Relaxed structures: Ba2SnO4

In Ba2SnO4, one Sn atom in 5 was replaced by Ni, Ag or Cd. All runs used one cell of 35 atoms, in which the atoms and the lattice relaxed.

Ba2SnO4 (I4/mmm), relaxed in PBE0:
{"group": "I4/mmm", "cell": {"a": 4.151, "c": 13.264}, "sites": [["Ba", "4e", 0, 0, 0.3541], ["O", "4c", 0, 0.5, 0], ["O", "4e", 0, 0, 0.1551], ["Sn", "2a", 0, 0, 0]]}

Ni substituting for Sn in Ba2SnO4 (I4/mmm), 1 in 5, relaxed in r2SCAN:
{"group": "I4/m", "cell": {"a": 9.196, "c": 13.264}, "sites": [["Ba", "4e", 0, 0, 0.3525], ["Ba", "16i", 0.0962, 0.2928, 0.1446], ["Ni", "2a", 0, 0, 0], ["O", "4c", 0, 0.5, 0], ["O", "4e", 0, 0, 0.1485], ["O", "8h", 0.095, 0.8116, 0], ["O", "8h", 0.0987, 0.7995, 0.5], ["O", "16i", 0.1056, 0.2997, 0.3455], ["Sn", "8h", 0.1028, 0.3006, 0.5]]}

Ni substituting for Sn in Ba2SnO4 (I4/mmm), 1 in 5, relaxed in PBEsol:
{"group": "I4/m", "cell": {"a": 9.171, "c": 13.105}, "sites": [["Ba", "4e", 0, 0, 0.3524], ["Ba", "16i", 0.096, 0.2923, 0.1444], ["Ni", "2a", 0, 0, 0], ["O", "4c", 0, 0.5, 0], ["O", "4e", 0, 0, 0.1502], ["O", "8h", 0.0948, 0.8125, 0], ["O", "8h", 0.0982, 0.7995, 0.5], ["O", "16i", 0.107, 0.2996, 0.3436], ["Sn", "8h", 0.1034, 0.3007, 0.5]]}

Ni substituting for Sn in Ba2SnO4 (I4/mmm), 1 in 5, relaxed in r2SCAN+rVV10:
{"group": "I4/m", "cell": {"a": 9.155, "c": 13.218}, "sites": [["Ba", "4e", 0, 0, 0.352], ["Ba", "16i", 0.0964, 0.2932, 0.1449], ["Ni", "2a", 0, 0, 0], ["O", "4c", 0, 0.5, 0], ["O", "4e", 0, 0, 0.1487], ["O", "8h", 0.095, 0.8116, 0], ["O", "8h", 0.0986, 0.7994, 0.5], ["O", "16i", 0.1054, 0.2995, 0.345], ["Sn", "8h", 0.1031, 0.3006, 0.5]]}

Ni substituting for Sn in Ba2SnO4 (I4/mmm), 1 in 5, relaxed in PBE0:
{"group": "I4/m", "cell": {"a": 9.173, "c": 13.227}, "sites": [["Ba", "4e", 0, 0, 0.3533], ["Ba", "16i", 0.0962, 0.2924, 0.1444], ["Ni", "2a", 0, 0, 0], ["O", "4c", 0, 0.5, 0], ["O", "4e", 0, 0, 0.1477], ["O", "8h", 0.0942, 0.8128, 0], ["O", "8h", 0.0988, 0.7993, 0.5], ["O", "16i", 0.1065, 0.2996, 0.3458], ["Sn", "8h", 0.1028, 0.3007, 0.5]]}

Ni substituting for Sn in Ba2SnO4 (I4/mmm), 1 in 5, relaxed in HSE06:
{"group": "I4/m", "cell": {"a": 9.176, "c": 13.225}, "sites": [["Ba", "4e", 0, 0, 0.3533], ["Ba", "16i", 0.0962, 0.2923, 0.1443], ["Ni", "2a", 0, 0, 0], ["O", "4c", 0, 0.5, 0], ["O", "4e", 0, 0, 0.1478], ["O", "8h", 0.0943, 0.8128, 0], ["O", "8h", 0.0987, 0.7993, 0.5], ["O", "16i", 0.1065, 0.2995, 0.3458], ["Sn", "8h", 0.1028, 0.3007, 0.5]]}

Ag substituting for Sn in Ba2SnO4 (I4/mmm), 1 in 5, spin-polarized, relaxed in r2SCAN:
{"group": "I4/m", "cell": {"a": 9.336, "c": 13.214}, "sites": [["Ag", "2a", 0, 0, 0], ["Ba", "4e", 0, 0, 0.3535], ["Ba", "16i", 0.0983, 0.2967, 0.1443], ["O", "4c", 0, 0.5, 0], ["O", "4e", 0, 0, 0.1551], ["O", "8h", 0.0996, 0.8016, 0.5], ["O", "8h", 0.1024, 0.7963, 0], ["O", "16i", 0.0986, 0.2983, 0.3441], ["Sn", "8h", 0.0976, 0.299, 0.5]]}

Ag substituting for Sn in Ba2SnO4 (I4/mmm), 1 in 5, spin-polarized, relaxed in PBEsol:
{"group": "I4/m", "cell": {"a": 9.309, "c": 13.054}, "sites": [["Ag", "2a", 0, 0, 0], ["Ba", "4e", 0, 0, 0.3533], ["Ba", "16i", 0.0982, 0.7035, 0.1441], ["O", "4c", 0, 0.5, 0], ["O", "4e", 0, 0, 0.1561], ["O", "8h", 0.0993, 0.1983, 0.5], ["O", "8h", 0.102, 0.2027, 0], ["O", "16i", 0.0992, 0.7018, 0.3421], ["Sn", "8h", 0.0981, 0.7009, 0.5]]}

Ag substituting for Sn in Ba2SnO4 (I4/mmm), 1 in 5, spin-polarized, relaxed in r2SCAN+rVV10:
{"group": "I4/m", "cell": {"a": 9.292, "c": 13.168}, "sites": [["Ag", "2a", 0, 0, 0], ["Ba", "4e", 0, 0, 0.3531], ["Ba", "16i", 0.0984, 0.2967, 0.1446], ["O", "4c", 0, 0.5, 0], ["O", "4e", 0, 0, 0.1554], ["O", "8h", 0.0996, 0.8016, 0.5], ["O", "8h", 0.1023, 0.7965, 0], ["O", "16i", 0.0987, 0.2983, 0.3437], ["Sn", "8h", 0.0977, 0.299, 0.5]]}

Ag substituting for Sn in Ba2SnO4 (I4/mmm), 1 in 5, spin-polarized, relaxed in PBE0:
{"group": "I4/m", "cell": {"a": 9.314, "c": 13.163}, "sites": [["Ag", "2a", 0, 0, 0], ["Ba", "4e", 0, 0, 0.3539], ["Ba", "16i", 0.0983, 0.703, 0.1442], ["O", "4c", 0, 0.5, 0], ["O", "4e", 0, 0, 0.1536], ["O", "8h", 0.0995, 0.1984, 0.5], ["O", "8h", 0.1021, 0.2027, 0], ["O", "16i", 0.0989, 0.7017, 0.3442], ["Sn", "8h", 0.0979, 0.701, 0.5]]}

Ag substituting for Sn in Ba2SnO4 (I4/mmm), 1 in 5, spin-polarized, relaxed in HSE06:
{"group": "I4/m", "cell": {"a": 9.318, "c": 13.16}, "sites": [["Ag", "2a", 0, 0, 0], ["Ba", "4e", 0, 0, 0.3539], ["Ba", "16i", 0.0983, 0.703, 0.1441], ["O", "4c", 0, 0.5, 0], ["O", "4e", 0, 0, 0.1537], ["O", "8h", 0.0995, 0.1984, 0.5], ["O", "8h", 0.1021, 0.2028, 0], ["O", "16i", 0.0989, 0.7017, 0.3442], ["Sn", "8h", 0.0979, 0.701, 0.5]]}

Cd substituting for Sn in Ba2SnO4 (I4/mmm), 1 in 5, spin-polarized, relaxed in r2SCAN:
{"group": "I4/m", "cell": {"a": 9.342, "c": 13.32}, "sites": [["Ba", "4e", 0, 0, 0.3558], ["Ba", "16i", 0.0984, 0.2965, 0.1451], ["Cd", "2a", 0, 0, 0], ["O", "4c", 0, 0.5, 0], ["O", "4e", 0, 0, 0.1667], ["O", "8h", 0.1006, 0.8004, 0.5], ["O", "8h", 0.1029, 0.794, 0], ["O", "16i", 0.0983, 0.2996, 0.3449], ["Sn", "8h", 0.0968, 0.2994, 0.5]]}

Cd substituting for Sn in Ba2SnO4 (I4/mmm), 1 in 5, spin-polarized, relaxed in PBEsol:
{"group": "I4/m", "cell": {"a": 9.319, "c": 13.152}, "sites": [["Ba", "4e", 0, 0, 0.3556], ["Ba", "16i", 0.0981, 0.7039, 0.1449], ["Cd", "2a", 0, 0, 0], ["O", "4c", 0, 0.5, 0], ["O", "4e", 0, 0, 0.1675], ["O", "8h", 0.1004, 0.1997, 0.5], ["O", "8h", 0.1027, 0.2057, 0], ["O", "16i", 0.0986, 0.7007, 0.3427], ["Sn", "8h", 0.0972, 0.7005, 0.5]]}

Cd substituting for Sn in Ba2SnO4 (I4/mmm), 1 in 5, spin-polarized, relaxed in r2SCAN+rVV10:
{"group": "I4/m", "cell": {"a": 9.299, "c": 13.271}, "sites": [["Ba", "4e", 0, 0, 0.3555], ["Ba", "16i", 0.0984, 0.2965, 0.1454], ["Cd", "2a", 0, 0, 0], ["O", "4c", 0, 0.5, 0], ["O", "4e", 0, 0, 0.1667], ["O", "8h", 0.1006, 0.8005, 0.5], ["O", "8h", 0.1029, 0.7941, 0], ["O", "16i", 0.0982, 0.2995, 0.3444], ["Sn", "8h", 0.0968, 0.2994, 0.5]]}

Cd substituting for Sn in Ba2SnO4 (I4/mmm), 1 in 5, spin-polarized, relaxed in PBE0:
{"group": "I4/m", "cell": {"a": 9.322, "c": 13.275}, "sites": [["Ba", "4e", 0, 0, 0.3563], ["Ba", "16i", 0.0985, 0.2968, 0.1451], ["Cd", "2a", 0, 0, 0], ["O", "4c", 0, 0.5, 0], ["O", "4e", 0, 0, 0.1672], ["O", "8h", 0.1008, 0.8004, 0.5], ["O", "8h", 0.1023, 0.7953, 0], ["O", "16i", 0.0989, 0.3, 0.3453], ["Sn", "8h", 0.0965, 0.2994, 0.5]]}

Cd substituting for Sn in Ba2SnO4 (I4/mmm), 1 in 5, spin-polarized, relaxed in HSE06:
{"group": "I4/m", "cell": {"a": 9.327, "c": 13.271}, "sites": [["Ba", "4e", 0, 0, 0.3564], ["Ba", "16i", 0.0984, 0.2967, 0.145], ["Cd", "2a", 0, 0, 0], ["O", "4c", 0, 0.5, 0], ["O", "4e", 0, 0, 0.1674], ["O", "8h", 0.1008, 0.8004, 0.5], ["O", "8h", 0.1025, 0.7951, 0], ["O", "16i", 0.0988, 0.3, 0.3452], ["Sn", "8h", 0.0965, 0.2994, 0.5]]}
